Relaxed structures: Mg2GeSiN4

In Mg2GeSiN4, a fraction x of the Si atoms was replaced by Sn. Every composition used one cell of 16 atoms with 2 of these sites, and the atoms and the lattice relaxed.

Mg2GeSiN4 (I-4), relaxed in HSE06 (VASP):
{"group": "I-4", "cell": {"a": 4.632, "c": 8.254}, "sites": [["Ge", "2a", 0, 0, 0], ["Mg", "2b", 0, 0, 0.5], ["Mg", "2d", 0, 0.5, 0.75], ["N", "8g", 0.1988, 0.2603, 0.1299], ["Si", "2c", 0, 0.5, 0.25]]}

Mg4Ge2SnSiN8 (C2), relaxed in PBEsol (VASP) (doubtful: it relaxed to a cell whose proportions differ from the given one's by over 8%):
{"group": "C2", "cell": {"a": 6.674, "b": 8.593, "c": 6.689, "beta": 90.02}, "sites": [["Ge", "4c", 0.2437, 0.2504, 0.7608], ["Mg", "2a", 0, 0.994, 0], ["Mg", "2b", 0, 0.5035, 0.5], ["Mg", "4c", 0.2476, 0.2503, 0.2395], ["N", "4c", 0.0166, 0.1282, 0.7526], ["N", "4c", 0.023, 0.6247, 0.2163], ["N", "4c", 0.2185, 0.3871, 0.9793], ["N", "4c", 0.2494, 0.8596, 0.4805], ["Si", "2a", 0, 0.5044, 0], ["Sn", "2b", 0, 0.9973, 0.5]]}

Mg4Ge2SnSiN8 (C2), relaxed in r2SCAN (VASP):
{"group": "C2", "cell": {"a": 6.648, "b": 8.634, "c": 6.665, "beta": 90.03}, "sites": [["Ge", "4c", 0.2437, 0.2505, 0.7611], ["Mg", "2a", 0, 0.995, 0], ["Mg", "2b", 0, 0.5026, 0.5], ["Mg", "4c", 0.2478, 0.2503, 0.2396], ["N", "4c", 0.0162, 0.1285, 0.7528], ["N", "4c", 0.0226, 0.6241, 0.2163], ["N", "4c", 0.2187, 0.3872, 0.9799], ["N", "4c", 0.2493, 0.8597, 0.4806], ["Si", "2a", 0, 0.5042, 0], ["Sn", "2b", 0, 0.9976, 0.5]]}

Mg2GeSnN4 (I-4), relaxed in HSE06 (VASP):
{"group": "I-4", "cell": {"a": 4.74, "c": 9.064}, "sites": [["Ge", "2b", 0, 0, 0.5], ["Mg", "2a", 0, 0, 0], ["Mg", "2c", 0, 0.5, 0.25], ["N", "8g", 0.2273, 0.7689, 0.6176], ["Sn", "2d", 0, 0.5, 0.75]]}
